Relaxed structures: GaAlNAs

In GaAlNAs, one Ga atom in 8 (4-fold site) was replaced by Si or Fe. All runs used one cell of 32 atoms, in which the atoms and the lattice relaxed.

Si substituting for Ga (4-fold site) in GaAlNAs (P3m1), 1 in 8, relaxed in PBEsol (VASP):
{"group": "P3m1", "cell": {"a": 7.128, "c": 11.765}, "sites": [["Al", "1a", 0, 0, 0.9457], ["Al", "1c", "2/3", "1/3", 0.7481], ["Al", "3d", 0.1667, 0.3334, 0.75], ["Al", "3d", 0.5045, 0.009, 0.9494], ["As", "1a", 0, 0, 0.341], ["As", "1c", "2/3", "1/3", 0.0576], ["As", "3d", 0.0046, 0.5023, 0.3351], ["As", "3d", 0.167, 0.334, 0.0378], ["Ga", "1a", 0, 0, 0.5514], ["Ga", "3d", 0.0007, 0.5003, 0.5489], ["Ga", "3d", 0.162, 0.3241, 0.2414], ["N", "1a", 0, 0, 0.7856], ["N", "1c", "2/3", "1/3", 0.5878], ["N", "3d", 0.1675, 0.335, 0.5898], ["N", "3d", 0.5018, 0.0036, 0.7889], ["Si", "1c", "2/3", "1/3", 0.2588]]}

Fe substituting for Ga (4-fold site) in GaAlNAs (P3m1), 1 in 8, spin-polarized, relaxed in PBEsol (VASP):
{"group": "P3m1", "cell": {"a": 6.962, "c": 12.022}, "sites": [["Al", "1a", 0, 0, 0.9473], ["Al", "1c", "2/3", "1/3", 0.7471], ["Al", "3d", 0.1666, 0.3333, 0.7479], ["Al", "3d", 0.5045, 0.009, 0.9451], ["As", "1a", 0, 0, 0.3391], ["As", "1c", "2/3", "1/3", 0.0538], ["As", "3d", 0.1685, 0.337, 0.044], ["As", "3d", 0.5126, 0.0251, 0.3408], ["Fe", "1c", "2/3", "1/3", 0.2424], ["Ga", "1a", 0, 0, 0.5454], ["Ga", "3d", 0.0013, 0.5006, 0.546], ["Ga", "3d", 0.1697, 0.3394, 0.245], ["N", "1a", 0, 0, 0.7901], ["N", "1c", "2/3", "1/3", 0.5906], ["N", "3d", 0.0007, 0.5003, 0.7882], ["N", "3d", 0.1661, 0.3321, 0.5911]]}
